Relaxed structures: VPd14Ga

One point defect at a time was put into VPd14Ga: Pd vacancy (site 1 of 5); Pd vacancy (site 2 of 5); Pd vacancy (site 3 of 5). The perfect cell has 32 atoms. Its lattice was held, and the atoms relaxed.

VPd14Ga (P4/mmm), relaxed in r2SCAN+D3(BJ)-ATM:
{"group": "P4/mmm", "cell": {"a": 5.507, "c": 7.687}, "sites": [["Ga", "1c", 0.5, 0.5, 0], ["Pd", "1b", 0, 0, 0.5], ["Pd", "1d", 0.5, 0.5, 0.5], ["Pd", "2e", 0, 0.5, 0.5], ["Pd", "2f", 0, 0.5, 0], ["Pd", "8r", 0.2483, 0.2483, 0.2404], ["V", "1a", 0, 0, 0]]}

A neutral Pd vacancy (site 1 of 5) in VPd14Ga (P4/mmm), 32-atom cell, relaxed in r2SCAN:
{"group": "I4/mmm", "cell": {"a": 7.806, "c": 15.427}, "sites": [["Ga", "4d", 0, 0.5, 0.25], ["Pd", "2a", 0, 0, 0], ["Pd", "4c", 0, 0.5, 0], ["Pd", "8f", 0.25, 0.25, 0.25], ["Pd", "8h", 0.2473, 0.2473, 0.5], ["Pd", "16n", 0, 0.246, 0.3715], ["Pd", "16n", 0, 0.2496, 0.1294], ["V", "4e", 0, 0, 0.2526]]}

A neutral Pd vacancy (site 1 of 5) in VPd14Ga (P4/mmm), 32-atom cell, relaxed in PBEsol:
{"group": "I4/mmm", "cell": {"a": 7.736, "c": 15.355}, "sites": [["Ga", "4d", 0, 0.5, 0.25], ["Pd", "2a", 0, 0, 0], ["Pd", "4c", 0, 0.5, 0], ["Pd", "8f", 0.25, 0.25, 0.25], ["Pd", "8h", 0.2473, 0.2473, 0.5], ["Pd", "16n", 0, 0.246, 0.3723], ["Pd", "16n", 0, 0.2496, 0.1286], ["V", "4e", 0, 0, 0.2523]]}

A neutral Pd vacancy (site 1 of 5) in VPd14Ga (P4/mmm), 32-atom cell, relaxed in r2SCAN+D3(BJ)-ATM:
{"group": "I4/mmm", "cell": {"a": 7.787, "c": 15.375}, "sites": [["Ga", "4d", 0, 0.5, 0.25], ["Pd", "2a", 0, 0, 0], ["Pd", "4c", 0, 0.5, 0], ["Pd", "8f", 0.25, 0.25, 0.25], ["Pd", "8h", 0.2471, 0.2471, 0.5], ["Pd", "16n", 0, 0.2459, 0.3717], ["Pd", "16n", 0, 0.2497, 0.1293], ["V", "4e", 0, 0, 0.2523]]}

A neutral Pd vacancy (site 2 of 5) in VPd14Ga (P4/mmm), 32-atom cell, spin-polarized, relaxed in r2SCAN:
{"group": "I4/mmm", "cell": {"a": 7.806, "c": 15.427}, "sites": [["Ga", "4e", 0, 0, 0.2509], ["Pd", "2a", 0, 0, 0], ["Pd", "4c", 0, 0.5, 0], ["Pd", "8f", 0.25, 0.25, 0.25], ["Pd", "8h", 0.2495, 0.2495, 0.5], ["Pd", "16n", 0, 0.2482, 0.3734], ["Pd", "16n", 0, 0.2525, 0.1289], ["V", "4d", 0, 0.5, 0.25]]}

A neutral Pd vacancy (site 2 of 5) in VPd14Ga (P4/mmm), 32-atom cell, spin-polarized, relaxed in PBEsol:
{"group": "I4/mmm", "cell": {"a": 7.736, "c": 15.355}, "sites": [["Ga", "4e", 0, 0, 0.2509], ["Pd", "2a", 0, 0, 0], ["Pd", "4c", 0, 0.5, 0], ["Pd", "8f", 0.25, 0.25, 0.25], ["Pd", "8h", 0.2491, 0.2491, 0.5], ["Pd", "16n", 0, 0.2494, 0.3731], ["Pd", "16n", 0, 0.253, 0.1288], ["V", "4d", 0, 0.5, 0.25]]}

A neutral Pd vacancy (site 2 of 5) in VPd14Ga (P4/mmm), 32-atom cell, spin-polarized, relaxed in r2SCAN+D3(BJ)-ATM:
{"group": "I4/mmm", "cell": {"a": 7.787, "c": 15.375}, "sites": [["Ga", "4e", 0, 0, 0.2508], ["Pd", "2a", 0, 0, 0], ["Pd", "4c", 0, 0.5, 0], ["Pd", "8f", 0.25, 0.25, 0.25], ["Pd", "8h", 0.2493, 0.2493, 0.5], ["Pd", "16n", 0, 0.2479, 0.3735], ["Pd", "16n", 0, 0.2525, 0.1288], ["V", "4d", 0, 0.5, 0.25]]}

A neutral Pd vacancy (site 3 of 5) in VPd14Ga (P4/mmm), 32-atom cell, spin-polarized, relaxed in r2SCAN:
{"group": "Fmmm", "cell": {"a": 11.04, "b": 11.04, "c": 15.427}, "sites": [["Ga", "8c", 0, 0.25, 0.25], ["Pd", "4a", 0, 0, 0], ["Pd", "8e", 0.25, 0.25, 0], ["Pd", "8f", 0.25, 0.25, 0.25], ["Pd", "8g", 0.2458, 0, 0.5], ["Pd", "8h", 0, 0.2473, 0.5], ["Pd", "8i", 0, 0, 0.2503], ["Pd", "32p", 0.1242, 0.1236, 0.3727], ["Pd", "32p", 0.1261, 0.1244, 0.1283], ["V", "8d", 0.25, 0, 0.25]]}

A neutral Pd vacancy (site 3 of 5) in VPd14Ga (P4/mmm), 32-atom cell, spin-polarized, relaxed in PBEsol:
{"group": "Fmmm", "cell": {"a": 10.94, "b": 10.94, "c": 15.355}, "sites": [["Ga", "8c", 0, 0.25, 0.25], ["Pd", "4a", 0, 0, 0], ["Pd", "8e", 0.25, 0.25, 0], ["Pd", "8f", 0.25, 0.25, 0.25], ["Pd", "8g", 0.245, 0, 0.5], ["Pd", "8h", 0, 0.2469, 0.5], ["Pd", "8i", 0, 0, 0.2503], ["Pd", "32p", 0.1247, 0.1235, 0.3723], ["Pd", "32p", 0.1264, 0.1241, 0.1282], ["V", "8d", 0.25, 0, 0.25]]}

A neutral Pd vacancy (site 3 of 5) in VPd14Ga (P4/mmm), 32-atom cell, spin-polarized, relaxed in r2SCAN+D3(BJ)-ATM:
{"group": "Fmmm", "cell": {"a": 11.013, "b": 11.013, "c": 15.375}, "sites": [["Ga", "8c", 0, 0.25, 0.25], ["Pd", "4a", 0, 0, 0], ["Pd", "8e", 0.25, 0.25, 0], ["Pd", "8f", 0.25, 0.25, 0.25], ["Pd", "8g", 0.2456, 0, 0.5], ["Pd", "8h", 0, 0.247, 0.5], ["Pd", "8i", 0, 0, 0.2502], ["Pd", "32p", 0.1241, 0.1235, 0.3728], ["Pd", "32p", 0.1261, 0.1245, 0.1282], ["V", "8d", 0.25, 0, 0.25]]}
